Relaxed structures: BaSrZr2O6

A uniaxial stress strained BaSrZr2O6 along [001]. Positive strain is tensile. The atoms and the rest of the lattice relaxed, so that the only stress is the imposed one.

BaSrZr2O6 (Pmm2), unstable to distortion according to a learned potential, relaxed in LDA (VASP):
{"group": "Pmm2", "cell": {"a": 4.125, "b": 8.24, "c": 4.145}, "sites": [["Ba", "1c", 0.5, 0, 0.4164], ["O", "1a", 0, 0, 0.938], ["O", "1b", 0, 0.5, 0.9608], ["O", "2g", 0, 0.2541, 0.4304], ["O", "2h", 0.5, 0.2562, 0.9448], ["Sr", "1d", 0.5, 0.5, 0.3753], ["Zr", "2g", 0, 0.2526, 0.9195]]}

BaSrZr2O6 (Pmm2), -2.4% uniaxial strain along [001], relaxed in LDA (VASP):
{"group": "Pmm2", "cell": {"a": 4.144, "b": 8.285, "c": 4.046}, "sites": [["Ba", "1c", 0.5, 0, 0.428], ["O", "1a", 0, 0, 0.928], ["O", "1b", 0, 0.5, 0.9279], ["O", "2g", 0, 0.2553, 0.428], ["O", "2h", 0.5, 0.2571, 0.928], ["Sr", "1d", 0.5, 0.5, 0.4281], ["Zr", "2g", 0, 0.2529, 0.928]]}

BaSrZr2O6 (Pmm2), -1.2% uniaxial strain along [001], relaxed in LDA (VASP) (doubtful: the cell's symmetry or starting geometry may have kept it from a lower structure):
{"group": "Pmm2", "cell": {"a": 4.134, "b": 8.265, "c": 4.096}, "sites": [["Ba", "1c", 0.5, 0, 0.4279], ["O", "1a", 0, 0, 0.9281], ["O", "1b", 0, 0.5, 0.9287], ["O", "2g", 0, 0.2558, 0.428], ["O", "2h", 0.5, 0.2564, 0.9282], ["Sr", "1d", 0.5, 0.5, 0.4269], ["Zr", "2g", 0, 0.2529, 0.9279]]}

BaSrZr2O6 (Pmm2), +1.2% uniaxial strain along [001], relaxed in LDA (VASP):
{"group": "Pmm2", "cell": {"a": 4.113, "b": 8.217, "c": 4.195}, "sites": [["Ba", "1c", 0.5, 0, 0.4102], ["O", "1a", 0, 0, 0.9415], ["O", "1b", 0, 0.5, 0.9666], ["O", "2g", 0, 0.2541, 0.432], ["O", "2h", 0.5, 0.2556, 0.951], ["Sr", "1d", 0.5, 0.5, 0.3648], ["Zr", "2g", 0, 0.2525, 0.9154]]}

BaSrZr2O6 (Pmm2), +2.4% uniaxial strain along [001], relaxed in LDA (VASP):
{"group": "Pmm2", "cell": {"a": 4.1, "b": 8.193, "c": 4.245}, "sites": [["Ba", "1c", 0.5, 0, 0.4039], ["O", "1a", 0, 0, 0.9451], ["O", "1b", 0, 0.5, 0.9714], ["O", "2g", 0, 0.2543, 0.4341], ["O", "2h", 0.5, 0.255, 0.9564], ["Sr", "1d", 0.5, 0.5, 0.3565], ["Zr", "2g", 0, 0.2525, 0.911]]}

BaSrZr2O6 (Pmm2), +2.4% uniaxial strain along [001], other dimensions held, relaxed in LDA (VASP):
{"group": "Pmm2", "cell": {"a": 4.125, "b": 8.24, "c": 4.245}, "sites": [["Ba", "1c", 0.5, 0, 0.4049], ["O", "1a", 0, 0, 0.9441], ["O", "1b", 0, 0.5, 0.9704], ["O", "2g", 0, 0.2538, 0.4347], ["O", "2h", 0.5, 0.2551, 0.9552], ["Sr", "1d", 0.5, 0.5, 0.3551], ["Zr", "2g", 0, 0.2524, 0.9128]]}
